Relaxed structures: NbMoS3

Shear strain was applied to NbMoS3 between [001] and [010]. The strain is the decrease of the right angle between them, in hundredths of a radian. Indices refer to the conventional cell of the ordered crystal (P21/m). Only the atoms relaxed in the strained cells.

NbMoS3 (P21/m), relaxed in r2SCAN (VASP):
{"group": "P2_1/m", "cell": {"a": 6.228, "b": 3.282, "c": 8.739, "beta": 103.82}, "sites": [["Mo", "2e", 0.1126, 0.75, 0.6218], ["Nb", "2e", 0.3111, 0.75, 0.0077], ["S", "2e", 0.0317, 0.25, 0.8364], ["S", "2e", 0.2681, 0.25, 0.4848], ["S", "2e", 0.4934, 0.25, 0.2016]]}

NbMoS3 (P21/m), relaxed in PBE (GPAW):
{"group": "P2_1/m", "cell": {"a": 6.244, "b": 3.273, "c": 8.729, "beta": 103.79}, "sites": [["Mo", "2e", 0.1133, 0.75, 0.6243], ["Nb", "2e", 0.3082, 0.75, 0.0074], ["S", "2e", 0.0294, 0.25, 0.8367], ["S", "2e", 0.268, 0.25, 0.4842], ["S", "2e", 0.4941, 0.25, 0.2015]]}

NbMoS3 (P21/m), +0.75% shear strain between [001] and [010], relaxed in r2SCAN (VASP):
{"group": "P-1", "cell": {"a": 3.282, "b": 6.228, "c": 8.738, "alpha": 76.19, "beta": 89.57, "gamma": 89.9}, "sites": [["Mo", "2i", 0.2503, 0.1126, 0.3782], ["Nb", "2i", 0.2505, 0.3111, 0.9923], ["S", "2i", 0.2469, 0.5067, 0.2015], ["S", "2i", 0.2503, 0.9684, 0.8365], ["S", "2i", 0.2531, 0.732, 0.4848]]}

NbMoS3 (P21/m), +0.75% shear strain between [001] and [010], relaxed in PBE (GPAW):
{"group": "P-1", "cell": {"a": 3.273, "b": 6.243, "c": 8.73, "alpha": 76.22, "beta": 89.57, "gamma": 89.9}, "sites": [["Mo", "2i", 0.2501, 0.1134, 0.3757], ["Nb", "2i", 0.2506, 0.3083, 0.9925], ["S", "2i", 0.2468, 0.5058, 0.2015], ["S", "2i", 0.2502, 0.9705, 0.8367], ["S", "2i", 0.2532, 0.7321, 0.4841]]}

NbMoS3 (P21/m), +1.5% shear strain between [001] and [010], relaxed in r2SCAN (VASP):
{"group": "P-1", "cell": {"a": 3.282, "b": 6.228, "c": 8.739, "alpha": 76.19, "beta": 89.14, "gamma": 89.79}, "sites": [["Mo", "2i", 0.2505, 0.1126, 0.3783], ["Nb", "2i", 0.2511, 0.3111, 0.9923], ["S", "2i", 0.2437, 0.5066, 0.2016], ["S", "2i", 0.2506, 0.9684, 0.8365], ["S", "2i", 0.2562, 0.7321, 0.4847]]}

NbMoS3 (P21/m), +1.5% shear strain between [001] and [010], relaxed in PBE (GPAW):
{"group": "P-1", "cell": {"a": 3.273, "b": 6.244, "c": 8.73, "alpha": 76.22, "beta": 89.14, "gamma": 89.8}, "sites": [["Mo", "2i", 0.2503, 0.1134, 0.3758], ["Nb", "2i", 0.2513, 0.3083, 0.9925], ["S", "2i", 0.2436, 0.5059, 0.2016], ["S", "2i", 0.2504, 0.9704, 0.8368], ["S", "2i", 0.2565, 0.7321, 0.4841]]}

NbMoS3 (P21/m), +2.25% shear strain between [001] and [010], relaxed in r2SCAN (VASP):
{"group": "P-1", "cell": {"a": 3.282, "b": 6.228, "c": 8.739, "alpha": 76.18, "beta": 88.71, "gamma": 89.69}, "sites": [["Mo", "2i", 0.2508, 0.1127, 0.3783], ["Nb", "2i", 0.2516, 0.3111, 0.9923], ["S", "2i", 0.2406, 0.5066, 0.2016], ["S", "2i", 0.251, 0.9684, 0.8367], ["S", "2i", 0.2592, 0.7321, 0.4846]]}

NbMoS3 (P21/m), +2.25% shear strain between [001] and [010], relaxed in PBE (GPAW):
{"group": "P-1", "cell": {"a": 3.273, "b": 6.244, "c": 8.73, "alpha": 76.22, "beta": 88.71, "gamma": 89.69}, "sites": [["Mo", "2i", 0.2504, 0.1134, 0.3758], ["Nb", "2i", 0.2519, 0.3083, 0.9924], ["S", "2i", 0.2404, 0.5058, 0.2016], ["S", "2i", 0.2506, 0.9704, 0.8369], ["S", "2i", 0.2597, 0.7322, 0.484]]}
